Hexagonal Ni6TlIn3 from first principles

The starting structure is that of Pt3In2 (P63/mmc), with Pt replaced by Ni, and the In on one of its sites replaced by Tl.

VASP relaxed the atoms and the lattice in PBE, with PBE PAW potentials (Ni_pv, In_d, Tl_d), a 520 eV cutoff, Gaussian smearing of 0.1 eV and 6×6×2 k-points along the computed cell's own vectors. The spins are collinear and spin–orbit coupling is left out, so no moment has an orbital part. An atom's moment is the part within a sphere round it, so the atoms' moments needn't add up to the cell's.

Computing times, on virtual CPUs of a shared Intel Xeon server
Method | k-points | Work | Runs | Total CPU time
PBE (VASP) | 6×6×2 | 1 cell of 20 atoms, relaxed | 4 | 3.1 h
A total includes any relaxation, mostly from another method's geometry, and further runs for band edges, spin states, other properties or references, whose cells and meshes can differ.

The PBE formation energy is against the pure elements, each relaxed by the same method, and has no fitted corrections. In a test on known compounds, such values lay typically 0.05 eV per atom from measured enthalpies, and over 0.18 in one case of ten. It doesn't show whether the crystal is stable against other compounds.

The crystal is hexagonal (P63/mmc). Its 20-atom cell in fractional coordinates:
a, b, c = 5.282, 5.282, 13.028 Å; α, β, γ = 90°, 90°, 120°
Ni 0.1628 0.3256 0.08
Ni 0.6744 0.8372 0.08
Ni 0.1628 0.8372 0.08
Ni 0.6744 0.8372 0.42
Ni 0.1628 0.3256 0.42
Ni 0.1628 0.8372 0.42
Ni 0.8372 0.6744 0.92
Ni 0.3256 0.1628 0.92
Ni 0.8372 0.1628 0.92
Ni 0.3256 0.1628 0.58
Ni 0.8372 0.6744 0.58
Ni 0.8372 0.1628 0.58
In 0 0 0.25
In 0 0 0.75
In 0.3333 0.6667 0.9092
In 0.3333 0.6667 0.5908
In 0.6667 0.3333 0.0908
In 0.6667 0.3333 0.4092
Tl 0.3333 0.6667 0.25
Tl 0.6667 0.3333 0.75

Spin moments in μB, in the same order of atoms:
PBE: 0.00 0.00 0.00 0.00 0.00 0.00 0.00 0.00 0.00 0.00 0.00 0.00 0.00 0.00 0.00 0.00 0.00 0.00 0.00 0.00

Net spin moment of the 20-atom cell: PBE gives 0.00 μB
Formation energy: PBE gives −0.075 eV/atom
Volume: PBE gives 15.74 Å³ per atom

In PBE the state given has no atom with a moment of 0.1 μB or more, and no gap or one of under 0.1 eV. Its spins started with sizes of 1.5 μB on Ni. The crystal was first relaxed from a start with parallel spins, and two other patterns of signs were then tried at that geometry. Both ended with much the same moments as the first. An order that wasn't tried may lie lower. The relaxation kept the symmetry of the atoms and their starting spins. Any distortions of under 0.02 Å were then averaged out.